Computed properties of NaMgZnBO3Br2 (R3)

NaMgZnBO3Br2 was modelled from KZn2BO3Br2 (R32) by replacing 50% of the Zn by Mg in an ordered pattern, then replacing K by Na.

Structure relaxed by HSE06 in our DFT code. Relaxed separately: r2SCAN (our DFT code), LDA+U (VASP; U = 5 eV on Zn d) and the machine-learned potential SevenNet-l3i5.

Computing times, on virtual CPUs of a shared AMD EPYC server
Method | k-points | One run
HSE06 (our DFT code) | 6×6×6 | 76 s on 4 CPUs
r2SCAN (our DFT code) | 6×6×6 | 67 s on 1 CPU
LDA+U (VASP) | 6×6×6 | not given
r2SCAN (our DFT code, second run) | 6×6×6 | 43 s on 1 CPU
mBEEF (VASP) | 6×6×6 | not given
PBE0 (our DFT code) | 3×3×3 | 60 s on 1 CPU
SevenNet-l3i5 | n/a | under 1 s on 1 CPU
One run is the wall time to compute the 9-atom cell from scratch, at fixed geometry with those k-points, plus any analysis of its bands, orbitals and charges, which differs between methods. Semilocal runs correct the energies, forces and stresses of PBE0 (our DFT code) for a coarse k-mesh, and a single run's time leaves them out.

The formation energy's elemental references include the Br2 molecule.

The crystal is trigonal (R3). Its primitive cell in POSCAR format:
NaMgZnBO3Br2
1.0
2.4612 4.263 0
-2.4612 4.263 0
0 -2.842 9.1996
B O Na Mg Zn Br
1 3 1 1 1 2
Direct
0.4993 0.4993 0.4978
0.2222 0.7784 0.4991
0.4986 0.2222 0.4991
0.7784 0.4986 0.4991
0.0009 0.0009 0.0028
0.1932 0.1932 0.5795
0.8051 0.8051 0.4152
0.2845 0.2845 0.8536
0.7179 0.7179 0.1537

Na has 6 Br at 3.16 Å; Mg has 1 Br at 2.52 and 3 O at 1.94 Å; Zn has 1 Br at 2.41 and 3 O at 1.95 Å.

Property | Method and value
Band gap (eV) | HSE06 gives 5.34, r2SCAN gives 4.54, LDA+U gives 3.91
Formation energy (eV/atom) | HSE06 gives −2.095, r2SCAN gives −2.177, SevenNet-l3i5 gives −1.986
Volume per atom (Å³) | HSE06 gives 21.45, r2SCAN gives 21.20, LDA+U gives 19.73, SevenNet-l3i5 gives 21.97
Bulk modulus (GPa) | SevenNet-l3i5 gives 29
Harmonic-mean electron mass (m_e) | r2SCAN gives 0.430, LDA+U gives 0.398
Harmonic-mean hole mass (m_e) | r2SCAN gives 2.91
Shear modulus (GPa) | SevenNet-l3i5 gives 12

In HSE06 the gap is nearly direct.

At 0 K, HSE06 finds no imaginary vibration at the zone centre.